Crystal record: Rh4Zn3Bi (I4/mmm)

Rh4Zn3Bi was derived from Rh4Zn3Sb (I4/mmm) by replacing Sb by Bi.

Our DFT code relaxed the cell in r2SCAN, with our DFT code's soft PAW datasets, plane waves to 500 eV, Gaussian smearing of 0.1 eV. That geometry also served for the hybrid HSE06 (our DFT code). A copy was also relaxed with PBEsol (our DFT code) and the machine-learned potential PET-MAD-S 1.6.

Computing times, on virtual CPUs of a shared AMD EPYC server
Method | k-points | One run
r2SCAN (our DFT code) | 8×8×8 | 74 s on 1 CPU
r2SCAN (VASP) | 8×8×8 | not given
PBEsol (our DFT code) | 8×8×8 | 54 s on 1 CPU
MS-B86bl (VASP) | 8×8×8 | not given
r2SCAN+SOC (our DFT code) | 8×8×8 | 76 s on 2 CPUs
HSE06 (our DFT code) | 7×7×7 | 54 s on 6 CPUs
PET-MAD-S 1.6 | n/a | under 1 s on 1 CPU
One run is the wall time to compute the 8-atom cell from scratch, at fixed geometry with those k-points, plus any analysis of its bands, orbitals and charges, which differs between methods.

HSE06 tends to make a metal's bands too wide and its moments too large, so a GGA is often nearer to measurement. The density of states is a broadened average over interpolated bands, and can be 20% or more from the value at the Fermi level itself.

The crystal is tetragonal (I4/mmm). Its primitive cell in POSCAR format:
Rh4Zn3Bi
1.0
-4.3776 0 0
0 4.3776 0
2.1888 -2.1888 -6.0992
Zn Rh Bi
3 4 1
Direct
0 0 0
0.7569 0.7569 0.5139
0.2431 0.2431 0.4861
0.8708 0.3708 0.7416
0.1292 0.6292 0.2584
0.3708 0.8708 0.7416
0.6292 0.1292 0.2584
0.5 0.5 0

At 0 K, PBEsol finds no imaginary vibration at the zone centre.

Formation energy (eV/atom): r2SCAN gives −0.327, PBEsol gives −0.290, PET-MAD-S 1.6 gives −0.331
Volume per atom (Å³): r2SCAN gives 14.61, PBEsol gives 14.42, PET-MAD-S 1.6 gives 14.67
Bulk modulus (GPa): PBEsol gives 186, PET-MAD-S 1.6 gives 161
Density of states at E_F (states/eV per atom): r2SCAN gives 0.23, HSE06 gives 0.14, PBEsol gives 0.25
Shear modulus (GPa): PBEsol gives 71, PET-MAD-S 1.6 gives 62
Debye temperature from elasticity (K): PBEsol gives 337, PET-MAD-S 1.6 gives 316
Highest phonon at Γ (cm⁻¹): PBEsol gives 218, PET-MAD-S 1.6 gives 212

It has no band gap in r2SCAN, and the states at the Fermi level are mainly Rh d. It has none in HSE06 either.